Computed properties of W3Hf2Si10 (C2/m)

W3Hf2Si10 was derived from W3Mo2Si10 (C2/m; itself made from WSi2 by substitution) by replacing Mo by Hf.

How was it computed?
The geometry is from r2SCAN (VASP, 450 eV cutoff) under symmetry constraints. Values from PBEsol (VASP) and the machine-learned potential PET-OMat-S follow a separate relaxation.

Computing times, on virtual CPUs of a shared server
Method | k-points | One run
r2SCAN (VASP) | 7×7×7 | not given
r2SCAN (GPAW) | 7×7×7 | 24 min on 8 CPUs
PBEsol (VASP) | 7×7×7 | not given
revTPSS (VASP) | 7×7×7 | not given
PET-OMat-S | n/a | under 1 s on 1 CPU
One run is the wall time to compute the 15-atom cell from scratch, at fixed geometry with those k-points, plus any analysis of its bands, orbitals and charges, which differs between methods.

The density of states is a broadened average over interpolated bands, and can be 20% or more from the value at the Fermi level itself.

What does the calculation predict?
Method | Formation energy (eV/atom) | Volume per atom (Å³) | Bulk modulus (GPa) | Density of states within 0.4 eV of E_F (states/eV per atom)
r2SCAN | −0.264 | 14.40 | n/a | 0.25
PBEsol | −0.421 | 14.29 | n/a | 0.27
PET-OMat-S | −0.289 | 14.62 | 172 | n/a

It has no band gap in r2SCAN, and the states at the Fermi level are mainly W d, Hf d and Si p.

What is known of its stability?
At 0 K, PET-OMat-S finds no imaginary vibration in a supercell of 60 atoms.

Where are the atoms?
The crystal is monoclinic (C2/m). Its primitive cell in fractional coordinates:
a, b, c = 4.649, 4.617, 10.38 Å; α, β, γ = 102.85°, 96.02°, 90°
Si 0.7611 0.0333 0.0666
Si 0.2389 0.9667 0.9334
Si 0.9642 0.4357 0.8713
Si 0.436 0.3707 0.7413
Si 0.1739 0.8363 0.6726
Si 0.6213 0.7705 0.541
Si 0.3787 0.2295 0.459
Si 0.8261 0.1637 0.3274
Si 0.564 0.6293 0.2587
Si 0.0358 0.5643 0.1287
Hf 0.9043 0.3 0.6
Hf 0.0957 0.7 0.4
W 0.2938 0.0979 0.1958
W 0.5 0.5 0
W 0.7062 0.9021 0.8042